Relaxed structures: AcHO2

Films of AcHO2 were cut with (010), (100) or (110) faces. Each has the bulk's composition, and bare surfaces. Indices refer to the conventional cell of the ordered crystal (P21/m). The in-plane lattice was held at the bulk's, and all atoms relaxed.

AcHO2 (P21/m), relaxed in PBEsol (our DFT code):
{"group": "P2_1/m", "cell": {"a": 4.514, "b": 4.058, "c": 6.619, "beta": 106.28}, "sites": [["Ac", "2e", 0.1723, 0.75, 0.3043], ["H", "2e", 0.4782, 0.25, 0.0642], ["O", "2e", 0.2577, 0.25, 0.5326], ["O", "2e", 0.2597, 0.25, 0.0576]]}

AcHO2 (P21/m), relaxed in r2SCAN (our DFT code):
{"group": "P2_1/m", "cell": {"a": 4.554, "b": 4.103, "c": 6.678, "beta": 106.42}, "sites": [["Ac", "2e", 0.1722, 0.75, 0.305], ["H", "2e", 0.4738, 0.25, 0.0656], ["O", "2e", 0.2578, 0.25, 0.5328], ["O", "2e", 0.2596, 0.25, 0.0584]]}

AcHO2 (P21/m), relaxed in BEEF-vdW (VASP):
{"group": "P2_1/m", "cell": {"a": 4.62, "b": 4.139, "c": 6.751, "beta": 107.23}, "sites": [["Ac", "2e", 0.1701, 0.75, 0.3069], ["H", "2e", 0.4685, 0.25, 0.0686], ["O", "2e", 0.2567, 0.25, 0.0617], ["O", "2e", 0.2587, 0.25, 0.5346]]}

The (010) surface of AcHO2 (P21/m), 12.2 Å film, relaxed in HSE06 (our DFT code):
24
Lattice="6.6729 -0.0306 0 -1.2969 4.3734 0 0 0 23.1452" pbc="T T F"
H 0.318 1.653 5.92
O 3.376 1.166 6.528
O -0.034 1.123 6.635
Ac 3.59 3.632 6.62
H 5.653 2.404 8.109
Ac 1.845 0.738 8.442
O 2.211 3.245 8.472
O 5.302 3.215 8.504
H -0.257 1.966 10.369
O 0.097 1.088 10.527
O 3.221 1.102 10.544
Ac 3.578 3.59 10.594
Ac 1.798 0.753 12.551
O 2.154 3.241 12.601
O 5.278 3.255 12.618
H 5.633 2.377 12.776
O 0.074 1.128 14.641
O 3.165 1.097 14.673
Ac 3.531 3.605 14.704
H -0.277 1.938 15.036
Ac 1.786 0.711 16.526
O 5.41 3.219 16.51
O 2 3.177 16.617
H 5.058 2.69 17.225

The (010) surface of AcHO2 (P21/m), 12.2 Å film, relaxed in PBEsol (our DFT code):
24
Lattice="6.6191 0.0007 0 -1.2662 4.3327 0 0 0 23.1452" pbc="T T F"
H 0.336 1.705 6.076
O 3.316 1.133 6.555
Ac 3.601 3.584 6.673
O -0.124 1.222 6.782
H 5.711 2.389 8.021
Ac 1.83 0.717 8.494
O 5.319 3.149 8.53
O 2.235 3.208 8.507
H -0.314 1.925 10.23
O 0.094 1.084 10.518
O 3.202 1.095 10.555
Ac 3.6 3.558 10.608
Ac 1.753 0.775 12.537
O 2.151 3.239 12.591
O 5.259 3.25 12.627
H 5.667 2.409 12.915
O 3.118 1.125 14.638
O 0.034 1.184 14.615
Ac 3.523 3.616 14.651
H -0.358 1.945 15.124
O 5.477 3.111 16.363
Ac 1.751 0.749 16.472
O 2.036 3.2 16.59
H 5.017 2.628 17.069

The (010) surface of AcHO2 (P21/m), 12.2 Å film, relaxed in r2SCAN (our DFT code):
24
Lattice="6.6782 -0.007 0 -1.2825 4.3697 0 0 0 23.1452" pbc="T T F"
H 0.315 1.708 5.972
O 3.36 1.158 6.508
Ac 3.614 3.628 6.61
O -0.079 1.18 6.671
H 5.7 2.418 8.074
Ac 1.839 0.739 8.446
O 2.233 3.245 8.465
O 5.332 3.209 8.507
H -0.279 1.971 10.328
O 0.091 1.102 10.524
O 3.226 1.109 10.541
Ac 3.608 3.595 10.592
Ac 1.787 0.767 12.553
O 2.17 3.254 12.605
O 5.305 3.261 12.621
H 5.675 2.392 12.817
O 0.063 1.154 14.638
O 3.163 1.117 14.68
Ac 3.556 3.624 14.699
H -0.304 1.945 15.071
Ac 1.782 0.734 16.536
O 5.474 3.183 16.474
O 2.036 3.205 16.637
H 5.081 2.654 17.174

The (100) surface of AcHO2 (P21/m), 13.0 Å film, relaxed in HSE06 (our DFT code):
24
Lattice="4.0979 0 0 0 6.6729 0 0 0 25.8089" pbc="T T F"
H 3.073 5.924 6.507
O 3.073 5.42 7.323
O 3.073 2.373 7.582
Ac 1.024 3.617 7.854
Ac 3.073 0.62 9.248
O 1.024 5.472 9.627
O 1.024 2.015 9.68
H 1.024 5.261 10.563
H 3.073 4.292 10.86
O 3.073 0.9 11.767
O 3.073 4.054 11.789
Ac 1.024 2.298 12.169
Ac 3.073 5.94 13.64
O 1.024 0.666 14.042
O 1.024 4.184 14.02
H 1.024 3.946 14.949
H 3.073 2.977 15.246
O 3.073 6.223 16.129
O 3.073 2.766 16.181
Ac 1.024 0.945 16.561
Ac 3.073 4.621 17.955
O 1.024 5.865 18.227
O 1.024 2.818 18.486
H 1.024 2.315 19.302

The (100) surface of AcHO2 (P21/m), 13.0 Å film, relaxed in PBEsol (our DFT code):
24
Lattice="4.0579 0 0 0 6.6191 0 0 0 25.8089" pbc="T T F"
H 3.043 5.894 6.565
O 3.043 5.346 7.368
O 3.043 2.312 7.603
Ac 1.014 3.575 7.881
Ac 3.043 0.582 9.281
O 1.014 1.986 9.704
O 1.014 5.396 9.669
H 1.014 5.189 10.621
H 3.043 4.259 10.831
O 3.043 0.889 11.776
O 3.043 4.033 11.779
Ac 1.014 2.291 12.173
Ac 3.043 5.881 13.636
O 1.014 0.663 14.033
O 1.014 4.139 14.03
H 1.014 3.912 14.978
H 3.043 2.982 15.187
O 3.043 2.776 16.14
O 3.043 6.185 16.105
Ac 1.014 0.97 16.528
Ac 3.043 4.597 17.928
O 1.014 5.86 18.205
O 1.014 2.826 18.441
H 1.014 2.277 19.244

The (100) surface of AcHO2 (P21/m), 13.0 Å film, relaxed in r2SCAN (our DFT code):
24
Lattice="4.1028 0 0 0 6.6782 0 0 0 25.8089" pbc="T T F"
H 3.077 5.935 6.52
O 3.077 5.403 7.321
O 3.077 2.343 7.568
Ac 1.026 3.603 7.842
Ac 3.077 0.593 9.253
O 1.026 5.449 9.642
O 1.026 2.005 9.679
H 1.026 5.247 10.584
H 3.077 4.288 10.834
O 3.077 0.897 11.767
O 3.077 4.066 11.771
Ac 1.026 2.307 12.166
Ac 3.077 5.937 13.643
O 1.026 0.67 14.042
O 1.026 4.179 14.038
H 1.026 3.957 14.975
H 3.077 2.998 15.225
O 3.077 6.24 16.13
O 3.077 2.796 16.167
Ac 1.026 0.974 16.556
Ac 3.077 4.642 17.967
O 1.026 5.902 18.241
O 1.026 2.842 18.488
H 1.026 2.31 19.289

The (100) surface of AcHO2 (P21/m), 13.0 Å film, relaxed in BEEF-vdW (VASP):
24
Lattice="4.14 0 0 0 6.7496 0 0 0 25.8089" pbc="T T F"
H 3.105 6.06 6.407
O 3.105 5.569 7.239
O 3.105 2.474 7.516
Ac 1.035 3.726 7.793
Ac 3.105 0.693 9.195
O 1.035 2.107 9.646
O 1.035 5.606 9.584
H 1.035 5.389 10.526
H 3.105 4.339 10.837
O 3.105 0.916 11.748
O 3.105 4.103 11.774
Ac 1.035 2.328 12.168
Ac 3.105 6.004 13.641
O 1.035 4.229 14.035
O 1.035 0.667 14.061
H 1.035 3.994 14.972
H 3.105 2.943 15.283
O 3.105 2.726 16.224
O 3.105 6.226 16.163
Ac 1.035 0.891 16.614
Ac 3.105 4.607 18.016
O 1.035 5.859 18.293
O 1.035 2.764 18.57
H 1.035 2.272 19.402
